Relaxed structures: SnGeTe2

A uniaxial stress strained SnGeTe2 along [11-20]. Positive strain is tensile. Indices refer to the conventional cell of the ordered crystal (R-3m). On the cubic axes of the simpler crystal in which Ge and Sn aren't told apart, [11-20] is of the type <110>. The atoms and the rest of the lattice relaxed, so that the only stress is the imposed one.

SnGeTe2 (R-3m), unstable to distortion according to a learned potential, relaxed in PBEsol (VASP):
{"group": "R-3m", "cell": {"a": 4.305, "c": 21.191}, "sites": [["Ge", "3b", 0, 0, 0.5], ["Sn", "3a", 0, 0, 0], ["Te", "6c", 0, 0, 0.2438]]}

SnGeTe2 (R-3m), -1% uniaxial strain along [11-20], relaxed in PBEsol (VASP):
{"group": "C2/m", "cell": {"a": 7.464, "b": 4.262, "c": 7.508, "beta": 109.05}, "sites": [["Ge", "2d", 0, 0.5, 0.5], ["Sn", "2a", 0, 0, 0], ["Te", "4i", 0.2437, 0, 0.7313]]}

SnGeTe2 (R-3m), +1% uniaxial strain along [11-20], relaxed in PBEsol (VASP):
{"group": "C2/m", "cell": {"a": 7.445, "b": 4.348, "c": 7.472, "beta": 109.66}, "sites": [["Ge", "2d", 0, 0.5, 0.5], ["Sn", "2a", 0, 0, 0], ["Te", "4i", 0.2439, 0, 0.7315]]}

SnGeTe2 (R-3m), +2% uniaxial strain along [11-20], relaxed in PBEsol (VASP):
{"group": "C2/m", "cell": {"a": 7.425, "b": 4.391, "c": 7.458, "beta": 110.0}, "sites": [["Ge", "2d", 0, 0.5, 0.5], ["Sn", "2a", 0, 0, 0], ["Te", "4i", 0.244, 0, 0.7316]]}

SnGeTe2 (R-3m), +2% uniaxial strain along [11-20], other dimensions held, relaxed in PBEsol (VASP):
{"group": "C2/m", "cell": {"a": 7.456, "b": 4.391, "c": 7.488, "beta": 109.39}, "sites": [["Ge", "2d", 0, 0.5, 0.5], ["Sn", "2a", 0, 0, 0], ["Te", "4i", 0.2438, 0, 0.7315]]}
